Relaxed structures: Pt3S2Se4

In Pt3S2Se4, every Pt atom was replaced by Ti, Zr or Sn. Each began in the structure of Pt3S2Se4, and the atoms and the lattice relaxed within its symmetry.

Pt3S2Se4 (P-3m1), relaxed in r2SCAN+D3(BJ) (our DFT code):
{"group": "P-3m1", "cell": {"a": 3.664, "c": 15.665}, "sites": [["Pt", "1a", 0, 0, 0], ["Pt", "2c", 0, 0, 0.3252], ["S", "2d", "1/3", "2/3", 0.0745], ["Se", "2d", "1/3", "2/3", 0.4103], ["Se", "2d", "1/3", "2/3", 0.7595]]}

Pt3S2Se4 (P-3m1), relaxed in rVV10 (our DFT code):
{"group": "P-3m1", "cell": {"a": 3.755, "c": 15.375}, "sites": [["Pt", "1a", 0, 0, 0], ["Pt", "2c", 0, 0, 0.3266], ["S", "2d", "1/3", "2/3", 0.077], ["Se", "2d", "1/3", "2/3", 0.4147], ["Se", "2d", "1/3", "2/3", 0.7613]]}

Pt3S2Se4 (P-3m1), relaxed in optB88-vdW (VASP):
{"group": "P-3m1", "cell": {"a": 3.724, "c": 15.419}, "sites": [["Pt", "1a", 0, 0, 0], ["Pt", "2c", 0, 0, 0.326], ["S", "2d", "1/3", "2/3", 0.0763], ["Se", "2d", "1/3", "2/3", 0.4134], ["Se", "2d", "1/3", "2/3", 0.7611]]}

Pt3S2Se4 (P-3m1), relaxed in HSE06+D3(BJ) (our DFT code) (doubtful: it relaxed to a cell whose proportions differ from the given one's by over 8%):
{"group": "P-3m1", "cell": {"a": 3.652, "c": 14.283}, "sites": [["Pt", "1a", 0, 0, 0], ["Pt", "2c", 0, 0, 0.3269], ["S", "2d", "1/3", "2/3", 0.0798], ["Se", "2d", "1/3", "2/3", 0.4178], ["Se", "2d", "1/3", "2/3", 0.764]]}

Pt3S2Se4 (P-3m1), relaxed in rev-vdW-DF2 (CP2K):
{"group": "P-3m1", "cell": {"a": 3.714, "c": 15.188}, "sites": [["Pt", "1a", 0, 0, 0], ["Pt", "2c", 0, 0, 0.3253], ["S", "2d", "1/3", "2/3", 0.0773], ["Se", "2d", "1/3", "2/3", 0.4141], ["Se", "2d", "1/3", "2/3", 0.7632]]}

Ti3S2Se4 (P-3m1), relaxed in r2SCAN+D3(BJ) (our DFT code):
{"group": "P-3m1", "cell": {"a": 3.486, "c": 17.824}, "sites": [["S", "2d", "1/3", "2/3", 0.0771], ["Se", "2d", "1/3", "2/3", 0.4152], ["Se", "2d", "1/3", "2/3", 0.7577], ["Ti", "1a", 0, 0, 0], ["Ti", "2c", 0, 0, 0.3287]]}

Ti3S2Se4 (P-3m1), relaxed in rVV10 (our DFT code):
{"group": "P-3m1", "cell": {"a": 3.531, "c": 17.852}, "sites": [["S", "2d", "1/3", "2/3", 0.0778], ["Se", "2d", "1/3", "2/3", 0.4164], ["Se", "2d", "1/3", "2/3", 0.7593], ["Ti", "1a", 0, 0, 0], ["Ti", "2c", 0, 0, 0.3284]]}

Ti3S2Se4 (P-3m1), relaxed in optB88-vdW (VASP):
{"group": "P-3m1", "cell": {"a": 3.503, "c": 17.844}, "sites": [["S", "2d", "1/3", "2/3", 0.0778], ["Se", "2d", "1/3", "2/3", 0.4162], ["Se", "2d", "1/3", "2/3", 0.7588], ["Ti", "1a", 0, 0, 0], ["Ti", "2c", 0, 0, 0.3286]]}

Ti3S2Se4 (P-3m1), relaxed in HSE06+D3(BJ) (our DFT code):
{"group": "P-3m1", "cell": {"a": 3.426, "c": 17.172}, "sites": [["S", "2d", "1/3", "2/3", 0.0802], ["Se", "2d", "1/3", "2/3", 0.4191], ["Se", "2d", "1/3", "2/3", 0.7605], ["Ti", "1a", 0, 0, 0], ["Ti", "2c", 0, 0, 0.3292]]}

Ti3S2Se4 (P-3m1), relaxed in rev-vdW-DF2 (CP2K):
{"group": "P-3m1", "cell": {"a": 3.484, "c": 17.759}, "sites": [["S", "2d", "1/3", "2/3", 0.0781], ["Se", "2d", "1/3", "2/3", 0.4163], ["Se", "2d", "1/3", "2/3", 0.7605], ["Ti", "1a", 0, 0, 0], ["Ti", "2c", 0, 0, 0.3278]]}

Zr3S2Se4 (P-3m1), relaxed in r2SCAN+D3(BJ) (our DFT code):
{"group": "P-3m1", "cell": {"a": 3.747, "c": 18.189}, "sites": [["S", "2d", "1/3", "2/3", 0.0773], ["Se", "2d", "1/3", "2/3", 0.4166], ["Se", "2d", "1/3", "2/3", 0.7575], ["Zr", "1a", 0, 0, 0], ["Zr", "2c", 0, 0, 0.3296]]}

Zr3S2Se4 (P-3m1), relaxed in rVV10 (our DFT code):
{"group": "P-3m1", "cell": {"a": 3.781, "c": 18.197}, "sites": [["S", "2d", "1/3", "2/3", 0.0782], ["Se", "2d", "1/3", "2/3", 0.4181], ["Se", "2d", "1/3", "2/3", 0.7594], ["Zr", "1a", 0, 0, 0], ["Zr", "2c", 0, 0, 0.3293]]}

Zr3S2Se4 (P-3m1), relaxed in optB88-vdW (VASP):
{"group": "P-3m1", "cell": {"a": 3.754, "c": 18.261}, "sites": [["S", "2d", "1/3", "2/3", 0.0779], ["Se", "2d", "1/3", "2/3", 0.4176], ["Se", "2d", "1/3", "2/3", 0.7585], ["Zr", "1a", 0, 0, 0], ["Zr", "2c", 0, 0, 0.3295]]}

Zr3S2Se4 (P-3m1), relaxed in HSE06+D3(BJ) (our DFT code):
{"group": "P-3m1", "cell": {"a": 3.688, "c": 17.528}, "sites": [["S", "2d", "1/3", "2/3", 0.0807], ["Se", "2d", "1/3", "2/3", 0.4207], ["Se", "2d", "1/3", "2/3", 0.7609], ["Zr", "1a", 0, 0, 0], ["Zr", "2c", 0, 0, 0.3299]]}

Sn3S2Se4 (P-3m1), relaxed in r2SCAN+D3(BJ) (our DFT code):
{"group": "P-3m1", "cell": {"a": 3.77, "c": 18.405}, "sites": [["S", "2d", "1/3", "2/3", 0.0774], ["Se", "2d", "1/3", "2/3", 0.4152], ["Se", "2d", "1/3", "2/3", 0.7576], ["Sn", "1a", 0, 0, 0], ["Sn", "2c", 0, 0, 0.3287]]}

Sn3S2Se4 (P-3m1), relaxed in rVV10 (our DFT code):
{"group": "P-3m1", "cell": {"a": 3.869, "c": 17.947}, "sites": [["S", "2d", "1/3", "2/3", 0.0809], ["Se", "2d", "1/3", "2/3", 0.4189], ["Se", "2d", "1/3", "2/3", 0.7626], ["Sn", "1a", 0, 0, 0], ["Sn", "2c", 0, 0, 0.328]]}

Sn3S2Se4 (P-3m1), relaxed in optB88-vdW (VASP):
{"group": "P-3m1", "cell": {"a": 3.83, "c": 18.193}, "sites": [["S", "2d", "1/3", "2/3", 0.0796], ["Se", "2d", "1/3", "2/3", 0.4175], ["Se", "2d", "1/3", "2/3", 0.7608], ["Sn", "1a", 0, 0, 0], ["Sn", "2c", 0, 0, 0.3282]]}

Sn3S2Se4 (P-3m1), relaxed in HSE06+D3(BJ) (our DFT code):
{"group": "P-3m1", "cell": {"a": 3.729, "c": 17.684}, "sites": [["S", "2d", "1/3", "2/3", 0.0799], ["Se", "2d", "1/3", "2/3", 0.4186], ["Se", "2d", "1/3", "2/3", 0.7602], ["Sn", "1a", 0, 0, 0], ["Sn", "2c", 0, 0, 0.3292]]}

Zr3S2Se4 (P-3m1), held on the lattice of Pt3S2Se4, relaxed in r2SCAN+D3(BJ) (our DFT code):
{"group": "P-3m1", "cell": {"a": 3.664, "c": 15.674}, "sites": [["S", "2d", "1/3", "2/3", 0.0869], ["Se", "2d", "1/3", "2/3", 0.4267], ["Se", "2d", "1/3", "2/3", 0.7691], ["Zr", "1a", 0, 0, 0], ["Zr", "2c", 0, 0, 0.3286]]}

Zr3S2Se4 (P-3m1), held on the lattice of Pt3S2Se4, relaxed in rVV10 (our DFT code):
{"group": "P-3m1", "cell": {"a": 3.755, "c": 15.38}, "sites": [["S", "2d", "1/3", "2/3", 0.0864], ["Se", "2d", "1/3", "2/3", 0.4268], ["Se", "2d", "1/3", "2/3", 0.7704], ["Zr", "1a", 0, 0, 0], ["Zr", "2c", 0, 0, 0.3279]]}

Zr3S2Se4 (P-3m1), held on the lattice of Pt3S2Se4, relaxed in optB88-vdW (VASP):
{"group": "P-3m1", "cell": {"a": 3.724, "c": 15.412}, "sites": [["S", "2d", "1/3", "2/3", 0.0868], ["Se", "2d", "1/3", "2/3", 0.427], ["Se", "2d", "1/3", "2/3", 0.7702], ["Zr", "1a", 0, 0, 0], ["Zr", "2c", 0, 0, 0.3281]]}

Zr3S2Se4 (P-3m1), held on the lattice of Pt3S2Se4, relaxed in HSE06+D3(BJ) (our DFT code) (doubtful: it relaxed to a cell whose proportions differ from the given one's by over 8%):
{"group": "P-3m1", "cell": {"a": 3.652, "c": 14.283}, "sites": [["S", "2d", "1/3", "2/3", 0.0886], ["Se", "2d", "1/3", "2/3", 0.4293], ["Se", "2d", "1/3", "2/3", 0.7733], ["Zr", "1a", 0, 0, 0], ["Zr", "2c", 0, 0, 0.3278]]}
